Relaxed structures: HfCuSiAs

Films of HfCuSiAs with (100) faces were cut to different thicknesses. Each has the bulk's composition, and bare surfaces. The in-plane lattice was held at the bulk's, and all atoms relaxed.

HfCuSiAs (P4/nmm), relaxed in PBEsol:
{"group": "P4/nmm", "origin": 2, "cell": {"a": 3.615, "c": 9.473}, "sites": [["As", "2c", 0.25, 0.25, 0.1808], ["Cu", "2a", 0.25, 0.75, 0], ["Hf", "2c", 0.25, 0.25, 0.722], ["Si", "2b", 0.25, 0.75, 0.5]]}

HfCuSiAs (P4/nmm), relaxed in r2SCAN+SOC:
{"group": "P4/nmm", "origin": 2, "cell": {"a": 3.621, "c": 9.672}, "sites": [["As", "2c", 0.25, 0.25, 0.1791], ["Cu", "2a", 0.25, 0.75, 0], ["Hf", "2c", 0.25, 0.25, 0.7186], ["Si", "2b", 0.25, 0.75, 0.5]]}

The (100) surface of HfCuSiAs (P4/nmm), 3.6 Å film, relaxed in r2SCAN:
8
Lattice="3.6221 0 0 0 9.6744 0 0 0 14.8071" pbc="T T F"
As 1.811 8.521 5.918
Cu 0 0.338 6.576
Si 0 4.508 6.676
Hf 0 7.097 7.229
Hf 1.811 2.577 7.578
Si 1.811 5.166 8.131
Cu 1.811 9.336 8.231
As 0 1.153 8.889

The (100) surface of HfCuSiAs (P4/nmm), 3.6 Å film, relaxed in PBEsol:
8
Lattice="3.6149 0 0 0 9.4736 0 0 0 14.8071" pbc="T T F"
As 1.807 8.365 5.935
Cu 0 0.36 6.542
Si 0 4.411 6.693
Hf 0 7.001 7.324
Hf 1.807 2.473 7.483
Si 1.807 5.063 8.114
Cu 1.807 9.113 8.265
As 0 1.109 8.872

The (100) surface of HfCuSiAs (P4/nmm), 3.6 Å film, relaxed in r2SCAN+SOC:
8
Lattice="3.6203 0 0 0 9.6738 0 0 0 14.8071" pbc="T T F"
As 1.81 8.519 5.916
Cu 0 0.339 6.577
Si 0 4.506 6.678
Hf 0 7.097 7.227
Hf 1.81 2.577 7.58
Si 1.81 5.168 8.129
Cu 1.81 9.335 8.23
As 0 1.154 8.891

The (100) surface of HfCuSiAs (P4/nmm), 5.4 Å film, relaxed in r2SCAN:
12
Lattice="3.6221 0 0 0 9.6744 0 0 0 16.6142" pbc="T T F"
As 1.811 8.084 6.291
Si 0 4.757 6.539
Hf 1.811 2.681 6.632
Cu 0 9.639 6.602
As 0 1.793 8.307
Si 1.811 4.825 8.307
Hf 0 7.004 8.307
Cu 1.811 9.555 8.307
Hf 1.811 2.681 9.982
Cu 0 9.639 10.012
Si 0 4.757 10.076
As 1.811 8.084 10.323

The (100) surface of HfCuSiAs (P4/nmm), 5.4 Å film, relaxed in PBEsol:
12
Lattice="3.6149 0 0 0 9.4736 0 0 0 16.6142" pbc="T T F"
As 1.807 7.908 6.321
Cu 0 0.025 6.568
Hf 1.807 2.536 6.599
Si 0 4.637 6.552
As 0 1.844 8.307
Si 1.807 4.708 8.307
Hf 0 6.873 8.307
Cu 1.807 9.391 8.307
Cu 0 0.025 10.046
Hf 1.807 2.536 10.015
Si 0 4.637 10.062
As 1.807 7.908 10.294

The (100) surface of HfCuSiAs (P4/nmm), 5.4 Å film, relaxed in r2SCAN+SOC:
12
Lattice="3.6203 0 0 0 9.6738 0 0 0 16.6142" pbc="T T F"
As 1.81 8.081 6.293
Si 0 4.757 6.541
Hf 1.81 2.681 6.635
Cu 0 9.639 6.6
As 0 1.791 8.307
Si 1.81 4.827 8.307
Hf 0 7.006 8.307
Cu 1.81 9.555 8.307
Hf 1.81 2.681 9.979
Cu 0 9.639 10.014
Si 0 4.757 10.073
As 1.81 8.081 10.321

The (100) surface of HfCuSiAs (P4/nmm), 7.2 Å film, relaxed in r2SCAN:
16
Lattice="3.6221 0 0 0 9.6744 0 0 0 18.4212" pbc="T T F"
As 1.811 8.226 6.203
Cu 0 0.042 6.631
Si 0 4.677 6.589
Hf 1.811 2.62 6.8
Hf 0 6.995 8.057
Si 1.811 4.815 8.256
Cu 1.811 9.638 8.298
As 0 1.761 8.478
As 1.811 7.914 9.943
Cu 0 0.036 10.124
Si 0 4.859 10.166
Hf 1.811 2.679 10.364
Hf 0 7.054 11.621
Si 1.811 4.997 11.833
Cu 1.811 9.632 11.791
As 0 1.448 12.219

The (100) surface of HfCuSiAs (P4/nmm), 7.2 Å film, relaxed in PBEsol:
16
Lattice="3.6149 0 0 0 9.4736 0 0 0 18.4212" pbc="T T F"
As 1.807 8.067 6.229
Cu 0 0.099 6.615
Si 0 4.604 6.591
Hf 1.807 2.542 6.754
Hf 0 6.904 8.092
Si 1.807 4.721 8.267
Cu 1.807 9.451 8.317
As 0 1.77 8.464
As 1.807 7.703 9.957
Cu 0 0.022 10.104
Si 0 4.752 10.154
Hf 1.807 2.57 10.33
Hf 0 6.931 11.667
Si 1.807 4.869 11.83
Cu 1.807 9.374 11.807
As 0 1.407 12.192

The (100) surface of HfCuSiAs (P4/nmm), 7.2 Å film, relaxed in r2SCAN+SOC:
16
Lattice="3.6203 0 0 0 9.6738 0 0 0 18.4212" pbc="T T F"
As 1.81 8.222 6.204
Cu 0 0.043 6.63
Si 0 4.675 6.589
Hf 1.81 2.62 6.801
Hf 0 6.993 8.057
Si 1.81 4.815 8.256
Cu 1.81 9.637 8.297
As 0 1.761 8.48
As 1.81 7.913 9.942
Cu 0 0.036 10.124
Si 0 4.859 10.165
Hf 1.81 2.681 10.364
Hf 0 7.054 11.62
Si 1.81 4.998 11.832
Cu 1.81 9.631 11.791
As 0 1.452 12.218
